Relaxed structures: VHfTaSe6

In VHfTaSe6, every Se atom was replaced by S or Te. Each began in the structure of VHfTaSe6, and the atoms and the lattice relaxed within its symmetry.

VHfTaS6 (P3m1), held on the lattice of VHfTaSe6, spin-polarized, relaxed in PBE+D3(BJ) (VASP):
{"group": "P3m1", "cell": {"a": 3.514, "c": 17.986}, "sites": [["Hf", "1a", 0, 0, 0.9969], ["S", "1b", "1/3", "2/3", 0.0807], ["S", "1b", "1/3", "2/3", 0.4225], ["S", "1b", "1/3", "2/3", 0.7359], ["S", "1c", "2/3", "1/3", 0.2588], ["S", "1c", "2/3", "1/3", 0.5884], ["S", "1c", "2/3", "1/3", 0.9138], ["Ta", "1a", 0, 0, 0.3408], ["V", "1a", 0, 0, 0.6623]]}
